Relaxed structures: Ag2CdSnS4

In Ag2CdSnS4, every Sn atom was replaced by Ge, Zr or Pb. Each began in the structure of Ag2CdSnS4, and the atoms and the lattice relaxed within its symmetry.

Ag2CdSnS4 (I-42m), relaxed in LDA (VASP):
{"group": "I-42m", "cell": {"a": 5.662, "c": 11.534}, "sites": [["Ag", "4d", 0, 0.5, 0.25], ["Cd", "2a", 0, 0, 0], ["S", "8i", 0.2428, 0.2428, 0.6256], ["Sn", "2b", 0, 0, 0.5]]}

Ag2CdSnS4 (I-42m), relaxed in r2SCAN+SOC (our DFT code):
{"group": "I-42m", "cell": {"a": 5.736, "c": 11.939}, "sites": [["Ag", "4d", 0, 0.5, 0.25], ["Cd", "2a", 0, 0, 0], ["S", "8i", 0.2395, 0.2395, 0.6211], ["Sn", "2b", 0, 0, 0.5]]}

Ag2CdGeS4 (I-42m), relaxed in LDA (VASP):
{"group": "I-42m", "cell": {"a": 5.542, "c": 11.314}, "sites": [["Ag", "4d", 0, 0.5, 0.25], ["Cd", "2a", 0, 0, 0], ["Ge", "2b", 0, 0, 0.5], ["S", "8i", 0.2285, 0.2285, 0.6196]]}

Ag2CdZrS4 (I-42m), relaxed in PBEsol (our DFT code):
{"group": "I-42m", "cell": {"a": 5.775, "c": 11.339}, "sites": [["Ag", "4d", 0, 0.5, 0.25], ["Cd", "2a", 0, 0, 0], ["S", "8i", 0.2418, 0.2418, 0.6231], ["Zr", "2b", 0, 0, 0.5]]}

Ag2CdZrS4 (I-42m), relaxed in LDA (VASP):
{"group": "I-42m", "cell": {"a": 5.73, "c": 11.179}, "sites": [["Ag", "4d", 0, 0.5, 0.25], ["Cd", "2a", 0, 0, 0], ["S", "8i", 0.2426, 0.2426, 0.6243], ["Zr", "2b", 0, 0, 0.5]]}

Ag2CdPbS4 (I-42m), relaxed in PBEsol (our DFT code):
{"group": "I-42m", "cell": {"a": 5.791, "c": 11.696}, "sites": [["Ag", "4d", 0, 0.5, 0.25], ["Cd", "2a", 0, 0, 0], ["Pb", "2b", 0, 0, 0.5], ["S", "8i", 0.2488, 0.2488, 0.1294]]}

Ag2CdPbS4 (I-42m), relaxed in LDA (VASP):
{"group": "I-42m", "cell": {"a": 5.753, "c": 11.55}, "sites": [["Ag", "4d", 0, 0.5, 0.25], ["Cd", "2a", 0, 0, 0], ["Pb", "2b", 0, 0, 0.5], ["S", "8i", 0.2466, 0.2466, 0.1312]]}

Ag2CdPbS4 (I-42m), relaxed in r2SCAN+SOC (our DFT code):
{"group": "I-42m", "cell": {"a": 5.813, "c": 11.969}, "sites": [["Ag", "4d", 0, 0.5, 0.25], ["Cd", "2a", 0, 0, 0], ["Pb", "2b", 0, 0, 0.5], ["S", "8i", 0.2485, 0.2485, 0.626]]}

Ag2CdPbS4 (I-42m), relaxed in HSE06 (VASP):
{"group": "I-42m", "cell": {"a": 5.819, "c": 12.049}, "sites": [["Ag", "4d", 0, 0.5, 0.25], ["Cd", "2a", 0, 0, 0], ["Pb", "2b", 0, 0, 0.5], ["S", "8i", 0.2455, 0.2455, 0.6232]]}

Ag2CdGeS4 (I-42m), held on the lattice of Ag2CdSnS4, relaxed in r2SCAN (our DFT code):
{"group": "I-42m", "cell": {"a": 5.738, "c": 11.944}, "sites": [["Ag", "4d", 0, 0.5, 0.25], ["Cd", "2a", 0, 0, 0], ["Ge", "2b", 0, 0, 0.5], ["S", "8i", 0.2233, 0.2233, 0.6138]]}

Ag2CdGeS4 (I-42m), held on the lattice of Ag2CdSnS4, relaxed in PBEsol (our DFT code):
{"group": "I-42m", "cell": {"a": 5.705, "c": 11.683}, "sites": [["Ag", "4d", 0, 0.5, 0.25], ["Cd", "2a", 0, 0, 0], ["Ge", "2b", 0, 0, 0.5], ["S", "8i", 0.2257, 0.2257, 0.6172]]}

Ag2CdGeS4 (I-42m), held on the lattice of Ag2CdSnS4, relaxed in LDA (VASP):
{"group": "I-42m", "cell": {"a": 5.663, "c": 11.534}, "sites": [["Ag", "4d", 0, 0.5, 0.25], ["Cd", "2a", 0, 0, 0], ["Ge", "2b", 0, 0, 0.5], ["S", "8i", 0.2272, 0.2272, 0.6188]]}

Ag2CdGeS4 (I-42m), held on the lattice of Ag2CdSnS4, relaxed in HSE06 (VASP):
{"group": "I-42m", "cell": {"a": 5.749, "c": 12.009}, "sites": [["Ag", "4d", 0, 0.5, 0.25], ["Cd", "2a", 0, 0, 0], ["Ge", "2b", 0, 0, 0.5], ["S", "8i", 0.2223, 0.2223, 0.6123]]}
